Relaxed structures: LaPtPdIn

In LaPtPdIn, one Pt atom in 8 was replaced by Ni, Ag or Au. All runs used one cell of 32 atoms, in which the atoms and the lattice relaxed.

LaPtPdIn (P-6m2), relaxed in PBEsol:
{"group": "P-6m2", "cell": {"a": 4.614, "c": 9.265}, "sites": [["In", "2h", "1/3", "2/3", 0.2489], ["La", "1a", 0, 0, 0], ["La", "1f", "2/3", "1/3", 0.5], ["Pd", "2g", 0, 0, 0.3336], ["Pt", "2i", "2/3", "1/3", 0.1749]]}

LaPtPdIn (P-6m2), relaxed in r2SCAN+rVV10:
{"group": "P-6m2", "cell": {"a": 4.625, "c": 9.386}, "sites": [["In", "2h", "1/3", "2/3", 0.2486], ["La", "1a", 0, 0, 0], ["La", "1f", "2/3", "1/3", 0.5], ["Pd", "2g", 0, 0, 0.3337], ["Pt", "2i", "2/3", "1/3", 0.177]]}

LaPtPdIn (P-6m2), relaxed in HSE06:
{"group": "P-6m2", "cell": {"a": 4.655, "c": 9.423}, "sites": [["In", "2h", "1/3", "2/3", 0.2471], ["La", "1a", 0, 0, 0], ["La", "1f", "2/3", "1/3", 0.5], ["Pd", "2g", 0, 0, 0.3305], ["Pt", "2i", "2/3", "1/3", 0.1791]]}

LaPtPdIn (P-6m2), relaxed in HISS:
{"group": "P-6m2", "cell": {"a": 4.649, "c": 9.455}, "sites": [["In", "2h", "1/3", "2/3", 0.2462], ["La", "1a", 0, 0, 0], ["La", "1f", "2/3", "1/3", 0.5], ["Pd", "2g", 0, 0, 0.3285], ["Pt", "2i", "2/3", "1/3", 0.1812]]}

Ni substituting for Pt in LaPtPdIn (P-6m2), 1 in 8, relaxed in r2SCAN:
{"group": "P3m1", "cell": {"a": 9.269, "c": 9.449}, "sites": [["In", "1a", 0, 0, 0.2515], ["In", "1a", 0, 0, 0.7487], ["In", "3d", 0.5002, 0.0004, 0.7524], ["In", "3d", 0.5029, 0.0059, 0.2448], ["La", "1b", "1/3", "2/3", 0.9999], ["La", "1c", "2/3", "1/3", 0.4998], ["La", "3d", 0.1674, 0.3348, 0.4989], ["La", "3d", 0.3327, 0.1663, 0.9996], ["Ni", "1c", "2/3", "1/3", 0.2023], ["Pd", "1b", "1/3", "2/3", 0.3284], ["Pd", "1b", "1/3", "2/3", 0.6671], ["Pd", "3d", 0.3334, 0.1667, 0.6664], ["Pd", "3d", 0.3365, 0.1683, 0.3307], ["Pt", "1c", "2/3", "1/3", 0.8256], ["Pt", "3d", 0.1662, 0.3324, 0.8215], ["Pt", "3d", 0.167, 0.334, 0.178]]}

Ni substituting for Pt in LaPtPdIn (P-6m2), 1 in 8, relaxed in PBEsol:
{"group": "P3m1", "cell": {"a": 9.209, "c": 9.253}, "sites": [["In", "1b", "1/3", "2/3", 0.2507], ["In", "1b", "1/3", "2/3", 0.7495], ["In", "3d", 0.3276, 0.1638, 0.2454], ["In", "3d", 0.3333, 0.1667, 0.7517], ["La", "1a", 0, 0, 0.499], ["La", "1c", "2/3", "1/3", 0.9998], ["La", "3d", 0.1662, 0.3325, 0.0001], ["La", "3d", 0.5006, 0.0011, 0.4991], ["Ni", "1a", 0, 0, 0.1958], ["Pd", "1c", "2/3", "1/3", 0.3295], ["Pd", "1c", "2/3", "1/3", 0.6658], ["Pd", "3d", 0.1656, 0.3311, 0.332], ["Pd", "3d", 0.1667, 0.3334, 0.6661], ["Pt", "1a", 0, 0, 0.8273], ["Pt", "3d", 0.0009, 0.5005, 0.8256], ["Pt", "3d", 0.5003, 0.0007, 0.1742]]}

Ni substituting for Pt in LaPtPdIn (P-6m2), 1 in 8, relaxed in r2SCAN+rVV10:
{"group": "P3m1", "cell": {"a": 9.231, "c": 9.374}, "sites": [["In", "1a", 0, 0, 0.2511], ["In", "1a", 0, 0, 0.7494], ["In", "3d", 0.5002, 0.0003, 0.7521], ["In", "3d", 0.503, 0.006, 0.2448], ["La", "1b", "1/3", "2/3", 0.9999], ["La", "1c", "2/3", "1/3", 0.4994], ["La", "3d", 0.1674, 0.3347, 0.499], ["La", "3d", 0.3335, 0.1667, 0], ["Ni", "1c", "2/3", "1/3", 0.1985], ["Pd", "1b", "1/3", "2/3", 0.3292], ["Pd", "1b", "1/3", "2/3", 0.6663], ["Pd", "3d", 0.3334, 0.1667, 0.6659], ["Pd", "3d", 0.3362, 0.1681, 0.3318], ["Pt", "1c", "2/3", "1/3", 0.8268], ["Pt", "3d", 0.1663, 0.3325, 0.8232], ["Pt", "3d", 0.167, 0.334, 0.1765]]}

Ni substituting for Pt in LaPtPdIn (P-6m2), 1 in 8, relaxed in HSE06:
{"group": "P3m1", "cell": {"a": 9.29, "c": 9.415}, "sites": [["In", "1b", "1/3", "2/3", 0.2498], ["In", "1b", "1/3", "2/3", 0.7501], ["In", "3d", 0.3278, 0.1639, 0.2445], ["In", "3d", 0.3333, 0.1667, 0.7539], ["La", "1a", 0, 0, 0.4991], ["La", "1c", "2/3", "1/3", 0.0003], ["La", "3d", 0.167, 0.3341, 0.9994], ["La", "3d", 0.5006, 0.0012, 0.4992], ["Ni", "1a", 0, 0, 0.1996], ["Pd", "1c", "2/3", "1/3", 0.3272], ["Pd", "1c", "2/3", "1/3", 0.6696], ["Pd", "3d", 0.1653, 0.3306, 0.3282], ["Pd", "3d", 0.1666, 0.3332, 0.6689], ["Pt", "1a", 0, 0, 0.8231], ["Pt", "3d", 0.0009, 0.5004, 0.8213], ["Pt", "3d", 0.5003, 0.0007, 0.1784]]}

Ni substituting for Pt in LaPtPdIn (P-6m2), 1 in 8, relaxed in HISS:
{"group": "P3m1", "cell": {"a": 9.279, "c": 9.445}, "sites": [["In", "1a", 0, 0, 0.2483], ["In", "1a", 0, 0, 0.7513], ["In", "3d", 0, 0.5, 0.7548], ["In", "3d", 0.5027, 0.0055, 0.2441], ["La", "1b", "1/3", "2/3", 0.0005], ["La", "1c", "2/3", "1/3", 0.4985], ["La", "3d", 0.1672, 0.3344, 0.4993], ["La", "3d", 0.3327, 0.1663, 0.9993], ["Ni", "1c", "2/3", "1/3", 0.2014], ["Pd", "1b", "1/3", "2/3", 0.3258], ["Pd", "1b", "1/3", "2/3", 0.6717], ["Pd", "3d", 0.3336, 0.1668, 0.6709], ["Pd", "3d", 0.3357, 0.1679, 0.326], ["Pt", "1c", "2/3", "1/3", 0.8202], ["Pt", "3d", 0.1663, 0.3325, 0.8193], ["Pt", "3d", 0.167, 0.334, 0.1805]]}

Ag substituting for Pt in LaPtPdIn (P-6m2), 1 in 8, relaxed in r2SCAN:
{"group": "P3m1", "cell": {"a": 9.317, "c": 9.454}, "sites": [["Ag", "1a", 0, 0, 0.1609], ["In", "1b", "1/3", "2/3", 0.2559], ["In", "1b", "1/3", "2/3", 0.7394], ["In", "3d", 0.3296, 0.1648, 0.7562], ["In", "3d", 0.3354, 0.1677, 0.2509], ["La", "1a", 0, 0, 0.5043], ["La", "1c", "2/3", "1/3", 0.0007], ["La", "3d", 0.1753, 0.3506, 0.9954], ["La", "3d", 0.5017, 0.0033, 0.5007], ["Pd", "1c", "2/3", "1/3", 0.3314], ["Pd", "1c", "2/3", "1/3", 0.6724], ["Pd", "3d", 0.1645, 0.329, 0.3286], ["Pd", "3d", 0.1652, 0.3304, 0.6654], ["Pt", "1a", 0, 0, 0.8419], ["Pt", "3d", 0.0005, 0.5002, 0.1816], ["Pt", "3d", 0.0008, 0.5004, 0.8189]]}

Ag substituting for Pt in LaPtPdIn (P-6m2), 1 in 8, relaxed in PBEsol:
{"group": "P3m1", "cell": {"a": 9.255, "c": 9.265}, "sites": [["Ag", "1a", 0, 0, 0.1602], ["In", "1b", "1/3", "2/3", 0.2574], ["In", "1b", "1/3", "2/3", 0.7384], ["In", "3d", 0.3302, 0.1651, 0.756], ["In", "3d", 0.3347, 0.1673, 0.2506], ["La", "1a", 0, 0, 0.5039], ["La", "1c", "2/3", "1/3", 0.0007], ["La", "3d", 0.175, 0.35, 0.9961], ["La", "3d", 0.5018, 0.0036, 0.5005], ["Pd", "1c", "2/3", "1/3", 0.332], ["Pd", "1c", "2/3", "1/3", 0.6709], ["Pd", "3d", 0.165, 0.33, 0.3307], ["Pd", "3d", 0.1654, 0.3307, 0.6647], ["Pt", "1a", 0, 0, 0.8404], ["Pt", "3d", 0.0005, 0.5002, 0.1776], ["Pt", "3d", 0.0009, 0.5005, 0.8226]]}

Ag substituting for Pt in LaPtPdIn (P-6m2), 1 in 8, relaxed in r2SCAN+rVV10:
{"group": "P3m1", "cell": {"a": 9.278, "c": 9.381}, "sites": [["Ag", "1a", 0, 0, 0.1607], ["In", "1b", "1/3", "2/3", 0.2567], ["In", "1b", "1/3", "2/3", 0.7389], ["In", "3d", 0.3298, 0.1649, 0.7562], ["In", "3d", 0.3351, 0.1676, 0.2506], ["La", "1a", 0, 0, 0.504], ["La", "1c", "2/3", "1/3", 0.0006], ["La", "3d", 0.1751, 0.3502, 0.9958], ["La", "3d", 0.5017, 0.0034, 0.5006], ["Pd", "1c", "2/3", "1/3", 0.332], ["Pd", "1c", "2/3", "1/3", 0.6712], ["Pd", "3d", 0.1646, 0.3293, 0.3299], ["Pd", "3d", 0.1653, 0.3305, 0.6649], ["Pt", "1a", 0, 0, 0.8417], ["Pt", "3d", 0.0004, 0.5002, 0.1798], ["Pt", "3d", 0.0009, 0.5004, 0.8203]]}

Ag substituting for Pt in LaPtPdIn (P-6m2), 1 in 8, relaxed in HSE06:
{"group": "P3m1", "cell": {"a": 9.339, "c": 9.428}, "sites": [["Ag", "1a", 0, 0, 0.161], ["In", "1b", "1/3", "2/3", 0.2535], ["In", "1b", "1/3", "2/3", 0.7413], ["In", "3d", 0.3305, 0.1652, 0.7579], ["In", "3d", 0.3364, 0.1682, 0.2501], ["La", "1a", 0, 0, 0.5045], ["La", "1c", "2/3", "1/3", 0.001], ["La", "3d", 0.1752, 0.3505, 0.9953], ["La", "3d", 0.5015, 0.003, 0.5008], ["Pd", "1c", "2/3", "1/3", 0.3296], ["Pd", "1c", "2/3", "1/3", 0.6747], ["Pd", "3d", 0.1648, 0.3295, 0.3259], ["Pd", "3d", 0.1654, 0.3307, 0.6682], ["Pt", "1a", 0, 0, 0.8376], ["Pt", "3d", 0.0005, 0.5002, 0.1818], ["Pt", "3d", 0.0009, 0.5005, 0.8189]]}

Ag substituting for Pt in LaPtPdIn (P-6m2), 1 in 8, relaxed in HISS:
{"group": "P3m1", "cell": {"a": 9.326, "c": 9.462}, "sites": [["Ag", "1a", 0, 0, 0.1623], ["In", "1b", "1/3", "2/3", 0.2514], ["In", "1b", "1/3", "2/3", 0.7431], ["In", "3d", 0.3307, 0.1654, 0.7588], ["In", "3d", 0.3371, 0.1686, 0.2497], ["La", "1a", 0, 0, 0.5046], ["La", "1c", "2/3", "1/3", 0.0011], ["La", "3d", 0.175, 0.35, 0.9951], ["La", "3d", 0.5012, 0.0024, 0.5008], ["Pd", "1c", "2/3", "1/3", 0.3285], ["Pd", "1c", "2/3", "1/3", 0.6763], ["Pd", "3d", 0.1647, 0.3294, 0.3234], ["Pd", "3d", 0.1653, 0.3306, 0.6704], ["Pt", "1a", 0, 0, 0.8358], ["Pt", "3d", 0.0004, 0.5002, 0.1838], ["Pt", "3d", 0.0007, 0.5004, 0.817]]}

Au substituting for Pt in LaPtPdIn (P-6m2), 1 in 8, relaxed in r2SCAN:
{"group": "P3m1", "cell": {"a": 9.311, "c": 9.461}, "sites": [["Au", "1a", 0, 0, 0.1629], ["In", "1b", "1/3", "2/3", 0.2515], ["In", "1b", "1/3", "2/3", 0.7446], ["In", "3d", 0.3315, 0.1657, 0.7542], ["In", "3d", 0.3359, 0.1679, 0.2513], ["La", "1a", 0, 0, 0.5019], ["La", "1c", "2/3", "1/3", 0.0011], ["La", "3d", 0.1723, 0.3447, 0.9968], ["La", "3d", 0.5007, 0.0014, 0.5006], ["Pd", "1c", "2/3", "1/3", 0.3339], ["Pd", "1c", "2/3", "1/3", 0.6709], ["Pd", "3d", 0.1657, 0.3314, 0.6661], ["Pd", "3d", 0.1659, 0.3317, 0.3311], ["Pt", "1a", 0, 0, 0.8302], ["Pt", "3d", 0.0003, 0.5002, 0.1809], ["Pt", "3d", 0.0005, 0.5002, 0.82]]}

Au substituting for Pt in LaPtPdIn (P-6m2), 1 in 8, relaxed in PBEsol:
{"group": "P3m1", "cell": {"a": 9.251, "c": 9.267}, "sites": [["Au", "1a", 0, 0, 0.161], ["In", "1b", "1/3", "2/3", 0.253], ["In", "1b", "1/3", "2/3", 0.7435], ["In", "3d", 0.3317, 0.1658, 0.7538], ["In", "3d", 0.3355, 0.1677, 0.2515], ["La", "1a", 0, 0, 0.5016], ["La", "1c", "2/3", "1/3", 0.0011], ["La", "3d", 0.1723, 0.3446, 0.9972], ["La", "3d", 0.5009, 0.0017, 0.5005], ["Pd", "1c", "2/3", "1/3", 0.3344], ["Pd", "1c", "2/3", "1/3", 0.6698], ["Pd", "3d", 0.1658, 0.3315, 0.6654], ["Pd", "3d", 0.1661, 0.3322, 0.3322], ["Pt", "1a", 0, 0, 0.8321], ["Pt", "3d", 0.0003, 0.5002, 0.177], ["Pt", "3d", 0.0006, 0.5003, 0.8236]]}

Au substituting for Pt in LaPtPdIn (P-6m2), 1 in 8, relaxed in r2SCAN+rVV10:
{"group": "P3m1", "cell": {"a": 9.272, "c": 9.388}, "sites": [["Au", "1c", "2/3", "1/3", 0.1625], ["In", "1a", 0, 0, 0.2525], ["In", "1a", 0, 0, 0.7439], ["In", "3d", 0.0024, 0.5012, 0.2512], ["In", "3d", 0.5009, 0.0018, 0.7541], ["La", "1b", "1/3", "2/3", 0.001], ["La", "1c", "2/3", "1/3", 0.5018], ["La", "3d", 0.1675, 0.3349, 0.5005], ["La", "3d", 0.3221, 0.161, 0.9971], ["Pd", "1b", "1/3", "2/3", 0.3344], ["Pd", "1b", "1/3", "2/3", 0.6698], ["Pd", "3d", 0.3349, 0.1674, 0.332], ["Pd", "3d", 0.3353, 0.1676, 0.6655], ["Pt", "1c", "2/3", "1/3", 0.8313], ["Pt", "3d", 0.1664, 0.3328, 0.8214], ["Pt", "3d", 0.1665, 0.333, 0.1793]]}

Au substituting for Pt in LaPtPdIn (P-6m2), 1 in 8, relaxed in HSE06:
{"group": "P3m1", "cell": {"a": 9.333, "c": 9.427}, "sites": [["Au", "1c", "2/3", "1/3", 0.1635], ["In", "1a", 0, 0, 0.2499], ["In", "1a", 0, 0, 0.746], ["In", "3d", 0.0031, 0.5015, 0.2498], ["In", "3d", 0.5008, 0.0017, 0.7559], ["La", "1b", "1/3", "2/3", 0.0009], ["La", "1c", "2/3", "1/3", 0.5024], ["La", "3d", 0.1675, 0.335, 0.5007], ["La", "3d", 0.3218, 0.1609, 0.9968], ["Pd", "1b", "1/3", "2/3", 0.3309], ["Pd", "1b", "1/3", "2/3", 0.6734], ["Pd", "3d", 0.335, 0.1675, 0.3281], ["Pd", "3d", 0.3351, 0.1676, 0.6688], ["Pt", "1c", "2/3", "1/3", 0.8297], ["Pt", "3d", 0.1663, 0.3327, 0.8198], ["Pt", "3d", 0.1665, 0.333, 0.1813]]}

Au substituting for Pt in LaPtPdIn (P-6m2), 1 in 8, relaxed in HISS:
{"group": "P3m1", "cell": {"a": 9.32, "c": 9.461}, "sites": [["Au", "1a", 0, 0, 0.1655], ["In", "1b", "1/3", "2/3", 0.248], ["In", "1b", "1/3", "2/3", 0.7477], ["In", "3d", 0.3318, 0.1659, 0.7565], ["In", "3d", 0.3368, 0.1684, 0.2491], ["La", "1a", 0, 0, 0.5028], ["La", "1c", "2/3", "1/3", 0.0007], ["La", "3d", 0.1722, 0.3444, 0.9967], ["La", "3d", 0.5007, 0.0013, 0.5007], ["Pd", "1c", "2/3", "1/3", 0.3291], ["Pd", "1c", "2/3", "1/3", 0.6751], ["Pd", "3d", 0.1658, 0.3316, 0.3258], ["Pd", "3d", 0.1658, 0.3316, 0.671], ["Pt", "1a", 0, 0, 0.8284], ["Pt", "3d", 0.0003, 0.5001, 0.1833], ["Pt", "3d", 0.0006, 0.5003, 0.8177]]}
